Relaxed structures from a DFT study of Sb on Si's site in SiO2 (P3221)

They can include metastable forms and reference structures, such as a clean host or a free molecule. Learned potentials proposed many of the starting structures, and made any amorphous part.

A periodic cell (48 O, 1 Sb and 23 Si atoms, charge -4, net moment 1 μB), relaxed in HSE06:
72
Lattice="-4.9196 -8.521 0 -9.8392 0 0 0 0 -10.8317" pbc="T T T"
Si -8.477 -6.355 -10.798
Si -10.937 -1.961 -10.753
Si -6.037 -1.544 -10.718
O -11.877 -6.142 -10.255
O -6.998 -6.075 -10.213
O -4.432 -1.573 -10.236
O -9.535 -1.58 -10.105
O -6.368 -0.032 -10.038
O -9.328 -7.042 -9.658
O -4.549 -6.691 -9.709
O -7.093 -2.378 -9.746
O -2.099 -2.453 -9.589
Si -10.953 -7.099 -9.232
Si -5.971 -6.454 -9.027
Si -3.577 -2.129 -9.031
Si -8.428 -1.987 -8.943
O -4.208 -3.451 -8.362
O -6.466 -7.8 -8.299
O -8.99 -3.383 -8.312
O -10.626 -5.522 -8.232
O -5.984 -5.269 -7.932
O -8.288 -0.827 -7.884
O -3.419 -1.053 -7.838
Si -9.936 -4.362 -7.446
Si -5.163 -4.073 -7.225
Si -2.407 -0.015 -7.16
Sb -11.665 -8.224 -7.066
O -11.046 -3.398 -6.716
O -13.545 -7.035 -6.629
O -6.196 -3.002 -6.614
O -8.242 -7.49 -6.356
O -8.949 -4.947 -6.256
O -1.428 -0.811 -6.163
O -4.295 -4.575 -5.972
Si -3.69 -6.005 -5.455
Si -11.104 -2.305 -5.538
Si -8.515 -6.22 -5.4
Si -6.415 -2.22 -5.198
O -7.72 -1.301 -5.036
O -12.089 -5.629 -4.768
O -7.147 -5.953 -4.606
O -2.56 -2.552 -4.617
O -9.847 -2.465 -4.615
O -4.983 -1.661 -4.649
O -9.654 -6.607 -4.331
O -4.616 -6.451 -4.181
O -7 -3.228 -4.05
Si -8.439 -2.355 -3.769
Si -11.105 -6.298 -3.689
Si -3.811 -2.203 -3.688
Si -6.049 -6.345 -3.493
O -11.731 -7.659 -3.152
O -6.42 -7.814 -2.915
O -4.204 -3.518 -2.874
O -8.889 -3.59 -2.679
O -8.608 -1.093 -2.702
O -3.408 -1.034 -2.649
O -10.892 -5.29 -2.447
O -6.026 -5.31 -2.269
Si -7.563 -0.066 -2.06
Si -7.431 -8.491 -1.862
Si -9.914 -4.241 -1.692
Si -5.032 -4.178 -1.629
O -6.411 -0.945 -1.396
O -8.369 -7.337 -1.258
O -13.353 -7.602 -1.108
O -10.873 -3.129 -1.018
O -3.913 -5.021 -0.801
O -5.753 -3.139 -0.728
O -1.691 -0.647 -0.658
O -9.123 -4.988 -0.497
Si -13.316 -6.376 -0.055

A periodic cell (48 O, 1 Sb and 23 Si atoms, charge +1), relaxed in DD-RSH-CAM:
72
Lattice="-4.9196 -8.521 0 -9.8392 0 0 0 0 -10.8317" pbc="T T T"
Si -3.628 -6.28 -10.823
Si -6.094 -2.01 -10.82
O -12.031 -6.005 -10.18
O -9.589 -1.863 -10.208
O -7.075 -5.991 -10.148
O -4.695 -1.744 -10.12
O -9.53 -6.675 -9.757
O -7.127 -2.472 -9.676
O -2.225 -2.474 -9.744
O -4.621 -6.726 -9.648
Si -10.95 -6.452 -9.121
Si -8.599 -2.393 -9.099
Si -6.055 -6.436 -9.002
Si -3.618 -2.192 -9.036
O -11.402 -7.91 -8.549
O -9.089 -3.735 -8.422
O -6.542 -7.768 -8.284
O -4.086 -3.524 -8.304
O -3.477 -1.037 -7.952
O -10.909 -5.464 -7.872
O -5.936 -5.281 -7.904
O -8.623 -1.3 -7.882
Sb -12.476 -8.517 -7.213
Si -7.459 -8.51 -7.214
Si -9.969 -4.338 -7.226
Si -5.045 -4.162 -7.213
O -13.543 -7.194 -6.566
O -5.986 -3.034 -6.571
O -8.393 -7.467 -6.465
O -10.861 -3.219 -6.536
O -1.608 -0.727 -6.153
O -9.015 -4.98 -6.132
O -4.172 -4.764 -6.011
O -6.517 -0.607 -5.853
Si -8.541 -6.304 -5.39
Si -10.97 -2.064 -5.437
Si -3.684 -6.111 -5.341
Si -6.037 -2.067 -5.305
O -12.052 -6.042 -4.758
O -9.529 -1.79 -4.795
O -7.15 -6.012 -4.681
O -4.616 -1.838 -4.672
O -9.617 -6.75 -4.306
O -2.152 -2.5 -4.29
O -4.677 -6.648 -4.239
O -7.109 -2.54 -4.248
Si -11.02 -6.495 -3.61
Si -6.108 -6.45 -3.563
Si -3.55 -2.264 -3.564
Si -8.546 -2.241 -3.614
O -11.528 -7.827 -2.911
O -6.54 -7.83 -2.913
O -9.072 -3.573 -2.941
O -4.067 -3.596 -2.864
O -10.897 -5.357 -2.51
O -5.989 -5.317 -2.455
O -8.434 -1.082 -2.529
O -3.443 -1.103 -2.484
Si -12.445 -8.517 -1.803
Si -7.455 -8.51 -1.802
Si -9.973 -4.26 -1.827
Si -5.035 -4.245 -1.772
O -13.363 -7.431 -1.086
O -8.361 -7.395 -1.12
O -10.925 -3.184 -1.146
O -5.956 -3.145 -1.089
O -9.008 -4.909 -0.732
O -4.138 -4.938 -0.657
O -6.616 -0.683 -0.688
O -1.619 -0.668 -0.693
Si -8.473 -6.237 -0.038
Si -1.188 -2.048 -0.04

A periodic cell (48 O, 1 Sb and 23 Si atoms, net moment 1 μB), relaxed in DD-RSH-CAM:
72
Lattice="-4.9196 -8.521 0 -9.8392 0 0 0 0 -10.8317" pbc="T T T"
Si -6.131 -1.976 -10.774
O -11.968 -6.018 -10.24
O -6.989 -6.034 -10.202
O -9.614 -1.852 -10.162
O -4.707 -1.727 -10.121
O -9.437 -6.635 -9.78
O -2.256 -2.518 -9.785
O -7.161 -2.453 -9.652
O -4.552 -6.704 -9.646
Si -10.889 -6.541 -9.18
Si -3.632 -2.2 -9.051
Si -6.006 -6.462 -9.023
Si -8.614 -2.334 -9.023
O -11.241 -8.036 -8.714
O -9.1 -3.72 -8.407
O -6.48 -7.807 -8.316
O -4.1 -3.528 -8.307
O -3.449 -1.032 -7.994
O -10.876 -5.533 -7.927
O -5.931 -5.31 -7.926
O -8.616 -1.27 -7.835
Sb -12.585 -8.273 -7.297
Si -9.987 -4.381 -7.255
Si -5.03 -4.21 -7.21
Si -2.505 -0.003 -7.243
O -10.911 -3.287 -6.559
O -8.316 -7.438 -6.507
O -5.969 -3.117 -6.538
O -1.656 -0.79 -6.158
O -9.038 -4.998 -6.135
O -4.118 -4.9 -6.093
O -6.531 -0.596 -6.067
O -13.848 -7.545 -6.004
Si -11.038 -2.137 -5.455
Si -8.529 -6.315 -5.405
Si -6.094 -1.981 -5.423
Si -3.742 -6.178 -5.218
O -12.058 -6.055 -4.754
O -9.642 -1.854 -4.754
O -7.16 -6.001 -4.652
O -4.681 -1.778 -4.724
O -9.612 -6.805 -4.343
O -2.262 -2.586 -4.347
O -7.149 -2.448 -4.327
O -4.658 -6.326 -3.941
Si -11.008 -6.518 -3.637
Si -3.646 -2.263 -3.62
Si -8.565 -2.223 -3.647
Si -6.164 -6.364 -3.464
O -11.523 -7.833 -2.91
O -6.515 -7.808 -2.902
O -9.013 -3.574 -2.949
O -4.213 -3.558 -2.882
O -3.438 -1.098 -2.551
O -10.826 -5.378 -2.54
O -8.467 -1.067 -2.549
O -6.189 -5.259 -2.32
Si -12.463 -8.517 -1.819
Si -9.909 -4.28 -1.847
Si -2.523 -0.018 -1.833
Si -5.113 -4.227 -1.741
O -13.377 -7.425 -1.105
O -8.342 -7.429 -1.138
O -10.869 -3.228 -1.137
O -5.985 -3.124 -1.023
O -8.919 -4.921 -0.779
O -4.139 -4.943 -0.697
O -6.644 -0.676 -0.696
O -1.619 -0.728 -0.734
Si -8.402 -6.245 -0.076
Si -13.424 -6.266 -0.016
Si -11.016 -2.086 -0.039

A periodic cell (48 O, 1 Sb and 23 Si atoms, charge -2, net moment 1 μB), relaxed in DD-RSH-CAM:
72
Lattice="-4.9196 -8.521 0 -9.8392 0 0 0 0 -10.8317" pbc="T T T"
Si -11 -2.019 -10.761
Si -6.136 -1.986 -10.83
O -11.983 -5.809 -10.363
O -7.019 -6.056 -10.185
O -4.723 -1.759 -10.128
O -9.66 -1.639 -10.02
O -9.526 -6.584 -9.857
O -7.221 -2.405 -9.763
O -4.568 -6.697 -9.716
O -2.279 -2.452 -9.707
Si -10.993 -6.402 -9.247
Si -5.985 -6.473 -9.038
Si -3.677 -2.165 -9.007
Si -8.561 -2.098 -8.927
O -11.585 -7.777 -8.825
O -9.057 -3.538 -8.387
O -6.502 -7.795 -8.322
O -4.174 -3.454 -8.227
O -10.867 -5.339 -8.056
O -3.488 -0.971 -7.983
O -5.913 -5.318 -7.946
O -8.393 -1.073 -7.781
Si -9.964 -4.265 -7.312
Si -7.429 -8.494 -7.233
Si -5.07 -4.222 -7.154
Sb -6.814 -0.004 -6.994
O -10.938 -3.243 -6.576
O -13.359 -7.361 -6.509
O -8.346 -7.425 -6.503
O -6.093 -3.253 -6.416
O -9.015 -4.955 -6.224
O -1.65 -0.748 -6.153
O -4.132 -4.866 -6.051
Si -11.008 -2.104 -5.457
Si -8.539 -6.253 -5.447
Si -3.62 -6.257 -5.42
Si -6.242 -2.389 -5.075
O -7.363 -1.253 -5
O -9.629 -1.922 -4.765
O -7.136 -6.032 -4.73
O -4.777 -1.868 -4.673
O -12.094 -5.906 -4.648
O -2.283 -2.523 -4.381
O -4.665 -6.654 -4.26
O -9.596 -6.637 -4.327
O -7.002 -3.206 -3.924
Si -8.347 -2.18 -3.789
Si -6.09 -6.474 -3.614
Si -10.994 -6.374 -3.608
Si -3.651 -2.272 -3.627
O -6.543 -7.863 -2.965
O -11.408 -7.715 -2.875
O -4.136 -3.59 -2.88
O -9.132 -3.347 -2.896
O -3.475 -1.102 -2.553
O -8.29 -1.043 -2.617
O -10.817 -5.258 -2.492
O -6.021 -5.39 -2.448
Si -12.362 -8.479 -1.862
Si -2.535 -0.025 -1.854
Si -5.114 -4.252 -1.808
Si -9.87 -4.165 -1.816
O -8.332 -7.424 -1.153
O -13.313 -7.423 -1.127
O -5.989 -3.154 -1.076
O -8.819 -4.898 -0.85
O -10.808 -3.234 -0.922
O -6.517 -0.652 -0.764
O -4.188 -4.942 -0.72
O -1.649 -0.733 -0.742
Si -13.419 -6.246 -0.055
Si -8.42 -6.229 -0.096

A periodic cell (48 O, 1 Sb and 23 Si atoms, charge -3), relaxed in DD-RSH-CAM:
72
Lattice="-4.9196 -8.521 0 -9.8392 0 0 0 0 -10.8317" pbc="T T T"
Si -10.954 -2.001 -10.814
Si -6.053 -1.54 -10.627
O -11.989 -6.234 -10.321
O -7.083 -6.068 -10.155
O -9.537 -1.712 -10.19
O -4.459 -1.64 -10.245
O -9.48 -6.875 -9.76
O -4.637 -6.731 -9.726
O -7.104 -2.411 -9.713
O -2.108 -2.408 -9.634
O -6.264 -0.127 -9.622
Si -11.032 -6.963 -9.211
Si -3.561 -2.106 -9.053
Si -6.026 -6.432 -9.025
Si -8.497 -2.105 -9.019
O -9.034 -3.455 -8.336
O -4.153 -3.396 -8.331
O -6.491 -7.724 -8.22
O -10.75 -5.478 -8.244
O -5.927 -5.225 -7.986
O -8.444 -0.91 -7.992
O -3.434 -0.978 -7.933
Si -9.98 -4.384 -7.437
Sb -11.904 -8.33 -7.312
Si -5.081 -4.094 -7.246
Si -2.446 -0.008 -7.165
O -11.012 -3.413 -6.661
O -6.051 -3.049 -6.532
O -13.332 -7.255 -6.42
O -8.263 -7.524 -6.327
O -9.014 -5.047 -6.309
O -1.525 -0.863 -6.198
O -4.17 -4.745 -6.122
Si -11.044 -2.288 -5.527
Si -8.549 -6.259 -5.402
Si -3.645 -6.081 -5.409
Si -6.289 -2.3 -5.118
O -7.483 -1.271 -4.983
O -9.682 -2.263 -4.782
O -12.087 -5.708 -4.716
O -7.216 -5.953 -4.592
O -4.843 -1.804 -4.623
O -2.388 -2.588 -4.49
O -9.697 -6.646 -4.369
O -4.696 -6.415 -4.247
O -6.996 -3.256 -4.037
Si -8.368 -2.292 -3.814
Si -11.082 -6.32 -3.646
Si -3.674 -2.229 -3.629
Si -6.09 -6.282 -3.504
O -11.697 -7.642 -3.058
O -6.428 -7.714 -2.872
O -9.006 -3.492 -2.815
O -4.112 -3.484 -2.77
O -8.475 -1.097 -2.699
O -3.342 -0.997 -2.672
O -10.843 -5.285 -2.473
O -6.006 -5.212 -2.337
Si -7.581 -0.003 -1.996
Si -7.395 -8.469 -1.859
Si -9.897 -4.205 -1.768
Si -5.068 -4.101 -1.619
O -13.468 -7.536 -1.17
O -8.335 -7.378 -1.194
O -6.487 -0.704 -1.117
O -10.885 -3.183 -1.033
O -5.831 -3.007 -0.829
O -9.024 -4.954 -0.656
O -4.075 -4.982 -0.7
O -1.643 -0.685 -0.719
Si -13.448 -6.368 -0.074
Si -8.507 -6.309 -0.011

A periodic cell (48 O, 1 Sb and 23 Si atoms, charge -4, net moment 1 μB), relaxed in DD-RSH-CAM:
72
Lattice="-4.9196 -8.521 0 -9.8392 0 0 0 0 -10.8317" pbc="T T T"
Si -8.491 -6.401 -10.825
Si -10.965 -2.015 -10.744
Si -6.076 -1.524 -10.722
O -11.954 -6.139 -10.216
O -7.068 -6.114 -10.157
O -4.519 -1.521 -10.178
O -6.436 -0.003 -10.083
O -9.606 -1.629 -10.048
O -4.619 -6.708 -9.778
O -7.153 -2.347 -9.803
O -9.419 -7.032 -9.743
O -2.19 -2.409 -9.628
Si -10.998 -7.099 -9.271
Si -5.983 -6.435 -9.031
Si -8.453 -2.002 -8.953
Si -3.619 -2.049 -9.018
O -10.589 -5.507 -8.253
O -8.968 -3.377 -8.283
O -4.223 -3.325 -8.289
O -6.434 -7.728 -8.222
O -5.91 -5.218 -8.005
O -3.385 -0.948 -7.893
O -8.265 -0.843 -7.923
Si -9.897 -4.383 -7.447
Si -5.136 -4.064 -7.221
Si -7.292 -8.515 -7.144
Sb -11.683 -8.245 -7.12
O -10.974 -3.443 -6.672
O -13.554 -7.105 -6.57
O -6.178 -3.085 -6.521
O -8.163 -7.507 -6.278
O -8.911 -5.003 -6.297
O -1.443 -0.877 -6.207
O -4.247 -4.628 -6.037
Si -3.714 -6.04 -5.457
Si -11.084 -2.328 -5.543
Si -8.515 -6.232 -5.388
Si -6.399 -2.3 -5.133
O -7.655 -1.347 -5.036
O -12.142 -5.692 -4.742
O -2.535 -2.58 -4.632
O -9.827 -2.398 -4.632
O -4.97 -1.767 -4.616
O -7.223 -5.937 -4.513
O -9.703 -6.589 -4.394
O -4.691 -6.398 -4.221
O -7.042 -3.227 -3.984
Si -8.446 -2.304 -3.769
Si -11.108 -6.288 -3.699
Si -3.758 -2.219 -3.69
Si -6.071 -6.295 -3.469
O -11.671 -7.628 -3.09
O -6.392 -7.741 -2.856
O -4.146 -3.475 -2.811
O -8.572 -1.018 -2.762
O -8.959 -3.458 -2.653
O -3.327 -1.007 -2.74
O -10.855 -5.244 -2.519
O -5.99 -5.243 -2.286
Si -7.546 -0.04 -2.06
Si -7.379 -8.517 -1.882
Si -9.902 -4.242 -1.708
Si -5.005 -4.147 -1.614
O -6.46 -0.972 -1.391
O -8.318 -7.433 -1.21
O -13.322 -7.588 -1.116
O -10.856 -3.238 -0.912
O -3.938 -5.041 -0.804
O -5.701 -3.115 -0.707
O -1.65 -0.752 -0.743
O -9.07 -5.068 -0.624
Si -13.352 -6.382 -0.064

A periodic cell (48 O, 1 Sb and 23 Si atoms, charge -5), relaxed in DD-RSH-CAM:
72
Lattice="-4.9196 -8.521 0 -9.8392 0 0 0 0 -10.8317" pbc="T T T"
Si -8.6 -6.436 -10.783
Si -6.068 -2.153 -10.82
Si -13.356 -6.533 -10.706
Si -10.708 -1.972 -10.701
O -12.056 -5.56 -10.437
O -9.879 -6.815 -9.954
O -4.702 -1.872 -10.041
O -2.181 -2.475 -9.943
O -4.904 -6.502 -9.81
O -7.43 -6.052 -9.773
O -7.217 -2.512 -9.773
O -9.609 -1.571 -9.614
O -12.554 -7.527 -9.505
Si -11.33 -6.507 -9.25
Si -3.481 -2.175 -9.083
Si -6.12 -6.239 -8.882
Si -8.467 -2.357 -8.779
O -9.119 -3.794 -8.5
O -11.114 -5.282 -8.164
O -3.191 -0.857 -8.242
O -3.813 -3.402 -8.142
O -5.901 -4.937 -7.989
O -6.396 -7.473 -7.898
Si -9.987 -4.52 -7.367
O -8.131 -1.773 -7.379
Si -2.326 -0.065 -7.159
Si -4.987 -3.913 -7.147
Sb -11.096 -7.907 -6.807
O -5.814 -2.655 -6.736
O -12.94 -6.993 -6.584
O -8.964 -5.434 -6.564
O -1.337 -1.056 -6.432
O -10.713 -3.539 -6.336
O -8.268 -7.981 -6.119
O -4.265 -4.723 -5.978
Si -7.087 -1.746 -6.04
Si -8.813 -6.596 -5.464
Si -3.643 -6.115 -5.423
Si -11.105 -2.29 -5.407
O -7.596 -3.023 -5.064
O -7.936 -0.83 -4.949
O -7.374 -6.186 -4.765
O -2.696 -2.469 -4.746
O -4.851 -6.745 -4.567
O -12.299 -5.777 -4.383
O -10.06 -2.033 -4.276
O -9.703 -6.463 -4.138
O -5.131 -1.582 -4.123
Si -8.43 -2.12 -3.956
Si -6.181 -6.385 -3.765
Si -3.816 -2.135 -3.598
Si -11.106 -6.217 -3.429
O -5.959 -5.101 -2.862
O -8.661 -3.509 -2.912
O -6.459 -7.614 -2.775
O -3.933 -3.498 -2.721
O -11.456 -7.53 -2.617
O -8.155 -1.201 -2.594
O -10.832 -4.962 -2.478
O -3.06 -1.15 -2.529
Si -4.941 -4.373 -1.86
Si -9.587 -4.168 -1.854
Si -7.405 -0.082 -1.8
Si -2.284 -0.037 -1.75
O -13.372 -7.753 -0.974
O -4.185 -5.418 -1.001
O -8.775 -5.225 -0.955
O -5.846 -3.41 -0.928
O -8.181 -7.705 -0.822
O -10.184 -3.112 -0.81
O -6.381 -0.845 -0.813
O -1.239 -0.695 -0.737

A periodic cell (48 O and 24 Si atoms), relaxed in DD-RSH-CAM:
72
Lattice="-4.9196 -8.521 0 -9.8392 0 0 0 0 -10.8317" pbc="T T T"
Si -8.458 -6.434 -10.786
Si -6.24 -2.042 -10.813
O -12.014 -6.062 -10.256
O -7.059 -6.133 -10.103
O -2.468 -2.575 -10.008
O -7.408 -2.547 -9.866
O -4.94 -1.817 -9.943
O -9.859 -1.731 -9.903
O -4.594 -6.799 -9.711
O -9.563 -6.66 -9.671
Si -11.021 -6.471 -9.079
Si -3.656 -2.108 -9.072
Si -5.949 -6.365 -8.993
Si -8.677 -2.235 -8.967
O -11.499 -7.826 -8.405
O -3.283 -0.758 -8.334
O -5.746 -5.024 -8.174
O -9.106 -3.569 -8.226
O -6.377 -7.499 -7.982
O -10.993 -5.322 -7.975
O -3.885 -3.254 -8
O -8.359 -1.114 -7.893
Si -12.382 -8.491 -7.264
Si -2.371 -0.041 -7.258
Si -9.92 -4.447 -7.186
Si -4.938 -4.104 -7.169
O -13.31 -7.405 -6.57
O -1.415 -1.08 -6.536
O -8.904 -5.395 -6.425
O -5.963 -3.129 -6.448
O -8.239 -7.881 -6.182
O -6.496 -0.605 -6.165
O -4.161 -4.961 -6.082
O -10.677 -3.554 -6.123
Si -8.481 -6.519 -5.398
Si -13.463 -6.306 -5.432
Si -1.337 -2.219 -5.436
Si -6.335 -1.996 -5.401
O -2.77 -2.465 -4.805
O -12.062 -6.054 -4.723
O -7.127 -6.059 -4.708
O -7.706 -2.381 -4.713
O -9.604 -6.776 -4.306
O -4.667 -6.809 -4.34
O -5.219 -1.854 -4.29
O -10.178 -1.774 -4.281
Si -11.018 -6.544 -3.626
Si -6.018 -6.379 -3.617
Si -8.817 -2.231 -3.598
Si -3.799 -2.133 -3.647
O -11.528 -7.896 -2.961
O -9.021 -3.657 -2.926
O -3.364 -0.855 -2.829
O -6.479 -7.55 -2.671
O -5.799 -5.079 -2.742
O -3.875 -3.37 -2.651
O -10.868 -5.437 -2.492
O -8.43 -1.157 -2.496
Si -9.844 -4.43 -1.807
Si -4.954 -4.15 -1.781
Si -7.531 -0.026 -1.838
Si -2.472 -0.009 -1.836
O -13.368 -7.421 -1.187
O -5.964 -3.129 -1.105
O -1.522 -0.927 -0.969
O -8.362 -7.735 -0.861
O -8.82 -5.198 -0.877
O -10.66 -3.403 -0.93
O -4.19 -4.976 -0.663
O -6.64 -0.67 -0.685
Si -13.458 -6.318 -0.043
Si -11.043 -2.162 -0.036

A periodic cell (48 O, 1 Sb and 23 Si atoms, charge -1), relaxed in HSE06:
72
Lattice="-4.9196 -8.521 0 -9.8392 0 0 0 0 -10.8317" pbc="T T T"
Si -8.534 -6.304 -10.816
Si -10.958 -1.984 -10.819
O -12.005 -6.005 -10.22
O -4.795 -1.847 -10.173
O -7.145 -5.992 -10.069
O -7.238 -2.877 -10.092
O -9.583 -1.766 -10.024
O -9.619 -6.935 -9.811
O -2.27 -2.489 -9.819
O -4.651 -6.607 -9.657
Si -11.071 -6.727 -9.091
Si -8.515 -2.636 -9.137
Si -3.674 -2.227 -9.088
Si -6.067 -6.355 -8.937
O -9.234 -4.033 -8.737
O -11.727 -8.104 -8.624
O -6.532 -7.734 -8.261
O -4.04 -3.568 -8.285
O -3.531 -1 -8.057
O -10.857 -5.723 -7.847
O -5.976 -5.211 -7.8
O -8.082 -1.969 -7.796
Si -9.987 -4.473 -7.377
Si -7.502 -8.515 -7.252
Sb -8.204 -0.006 -7.254
Si -5.066 -4.043 -7.127
O -13.034 -6.56 -6.731
O -10.891 -3.295 -6.715
O -5.934 -2.796 -6.647
O -8.448 -7.506 -6.449
O -8.964 -4.941 -6.213
O -1.619 -0.778 -6.238
O -6.799 -0.412 -5.885
O -4.312 -4.49 -5.769
Si -10.984 -2.158 -5.57
Si -8.584 -6.282 -5.415
Si -3.594 -5.89 -5.379
Si -6.145 -1.787 -5.408
O -9.565 -1.909 -4.854
O -7.173 -6.016 -4.697
O -4.691 -1.583 -4.689
O -4.652 -6.748 -4.468
O -12.136 -5.653 -4.451
O -2.216 -2.53 -4.437
O -9.692 -6.666 -4.316
O -7.082 -2.502 -4.278
Si -6.033 -6.524 -3.685
Si -8.545 -2.29 -3.663
Si -3.605 -2.217 -3.688
Si -11.076 -6.423 -3.537
O -4.025 -3.635 -3.052
O -6.48 -7.919 -3.016
O -11.614 -7.833 -2.967
O -9.02 -3.671 -2.973
O -5.88 -5.426 -2.519
O -3.389 -1.16 -2.477
O -8.55 -1.113 -2.544
O -10.842 -5.454 -2.274
Si -4.977 -4.244 -1.916
Si -12.544 -8.513 -1.839
Si -7.403 -8.517 -1.837
Si -9.902 -4.266 -1.759
O -5.905 -3.042 -1.415
O -8.319 -7.361 -1.195
O -10.799 -3.082 -1.152
O -13.464 -7.387 -1.135
O -4.105 -4.835 -0.693
O -6.703 -0.677 -0.706
O -1.555 -0.587 -0.658
O -8.96 -4.89 -0.624
Si -6.165 -2.09 -0.144
Si -3.627 -6.218 -0.009

A periodic cell (48 O, 1 Sb and 23 Si atoms, charge -2, net moment 1 μB), relaxed in HSE06:
72
Lattice="-4.9196 -8.521 0 -9.8392 0 0 0 0 -10.8317" pbc="T T T"
Si -10.975 -1.976 -10.762
Si -6.117 -1.967 -10.83
O -11.929 -5.802 -10.386
O -6.956 -6.049 -10.238
O -4.649 -1.752 -10.196
O -9.578 -1.619 -10.077
O -9.46 -6.592 -9.788
O -4.508 -6.717 -9.667
O -7.141 -2.434 -9.697
O -2.204 -2.456 -9.647
Si -10.974 -6.438 -9.234
Si -5.971 -6.513 -9.041
Si -3.658 -2.198 -9.014
O -11.572 -7.848 -8.872
Si -8.536 -2.124 -8.919
O -6.519 -7.876 -8.385
O -9.084 -3.587 -8.44
O -4.191 -3.527 -8.293
O -10.91 -5.393 -7.994
O -5.962 -5.381 -7.896
O -3.551 -1.02 -7.929
O -8.418 -1.121 -7.723
Si -10.002 -4.259 -7.309
Si -7.471 -8.493 -7.239
Si -5.1 -4.236 -7.161
Sb -6.813 -0.001 -6.973
O -8.392 -7.357 -6.578
O -13.411 -7.325 -6.554
O -10.998 -3.19 -6.629
O -6.139 -3.224 -6.471
O -9.039 -4.875 -6.161
O -1.693 -0.683 -6.09
O -4.149 -4.813 -6.006
Si -8.518 -6.215 -5.45
Si -11.011 -2.076 -5.455
Si -3.607 -6.236 -5.422
Si -6.22 -2.344 -5.109
O -7.339 -1.18 -4.941
O -7.065 -6.02 -4.787
O -9.592 -1.898 -4.814
O -12.027 -5.889 -4.704
O -4.718 -1.854 -4.73
O -9.531 -6.66 -4.284
O -2.228 -2.547 -4.32
O -4.596 -6.673 -4.198
O -6.96 -3.199 -3.938
Si -8.342 -2.196 -3.788
Si -6.07 -6.505 -3.614
Si -10.975 -6.401 -3.61
Si -3.642 -2.299 -3.621
O -6.571 -7.92 -3.015
O -9.145 -3.432 -2.977
O -11.425 -7.775 -2.924
O -4.152 -3.655 -2.922
O -8.352 -1.091 -2.558
O -3.525 -1.146 -2.493
O -6.055 -5.443 -2.398
O -10.855 -5.309 -2.437
Si -12.399 -8.479 -1.86
Si -5.144 -4.258 -1.802
Si -9.899 -4.162 -1.821
Si -2.575 -0.018 -1.848
O -13.356 -7.37 -1.174
O -8.39 -7.373 -1.203
O -6.041 -3.117 -1.129
O -10.857 -3.164 -0.994
O -8.838 -4.825 -0.789
O -4.204 -4.875 -0.652
O -6.542 -0.601 -0.717
O -1.667 -0.65 -0.682
Si -8.407 -6.198 -0.091
Si -13.404 -6.217 -0.047

A periodic cell (48 O, 1 Sb and 23 Si atoms, charge -5), relaxed in HSE06:
72
Lattice="-4.9196 -8.521 0 -9.8392 0 0 0 0 -10.8317" pbc="T T T"
Si -8.588 -6.414 -10.803
Si -13.281 -6.571 -10.679
Si -10.731 -1.878 -10.705
O -11.929 -5.635 -10.467
O -2.143 -2.574 -9.96
O -4.679 -1.895 -10.037
O -7.28 -6.138 -9.917
O -9.747 -6.878 -9.822
O -7.235 -2.475 -9.809
O -4.754 -6.502 -9.669
O -9.629 -1.458 -9.605
O -12.455 -7.639 -9.506
Si -11.258 -6.576 -9.212
Si -3.434 -2.204 -9.087
Si -6.066 -6.216 -8.873
Si -8.478 -2.283 -8.791
O -9.141 -3.74 -8.534
O -3.102 -0.837 -8.31
O -11.138 -5.285 -8.152
O -5.956 -4.835 -8.052
O -3.747 -3.421 -8.102
O -6.388 -7.385 -7.811
Si -9.989 -4.499 -7.382
O -8.118 -1.688 -7.385
Si -4.998 -3.879 -7.152
Si -2.306 -0.051 -7.149
Sb -11.061 -7.871 -6.753
O -5.762 -2.558 -6.762
O -12.947 -6.985 -6.604
O -8.922 -5.418 -6.61
O -1.287 -1.027 -6.408
O -10.727 -3.539 -6.319
O -8.334 -8.055 -6.125
O -4.351 -4.732 -5.956
Si -7.067 -1.695 -6.026
Si -8.856 -6.611 -5.492
Si -3.642 -6.104 -5.417
Si -11.118 -2.284 -5.377
O -7.564 -3.03 -5.096
O -7.336 -6.224 -4.859
O -7.958 -0.809 -4.922
O -2.742 -2.448 -4.75
O -4.79 -6.775 -4.486
O -12.252 -5.692 -4.434
O -10.08 -2.062 -4.21
O -9.647 -6.405 -4.083
O -5.193 -1.529 -4.122
Si -8.418 -2.154 -3.95
Si -6.211 -6.503 -3.78
Si -3.905 -2.196 -3.604
Si -11.097 -6.165 -3.425
O -6.539 -7.86 -2.952
O -8.607 -3.595 -2.952
O -4.073 -3.663 -2.889
O -11.492 -7.511 -2.664
O -6.09 -5.316 -2.7
O -8.132 -1.269 -2.55
O -10.873 -4.917 -2.426
O -3.159 -1.351 -2.375
Si -5 -4.464 -1.852
Si -9.596 -4.106 -1.845
Si -7.397 -0.086 -1.81
Si -2.413 -0.084 -1.782
O -8.347 -7.587 -1.055
O -13.405 -7.786 -0.973
O -5.87 -3.406 -0.969
O -4.15 -5.399 -0.924
O -10.174 -2.893 -0.95
O -8.842 -5.071 -0.79
O -6.299 -0.789 -0.83
O -1.399 -0.542 -0.607
Si -6.052 -2.136 -0.013
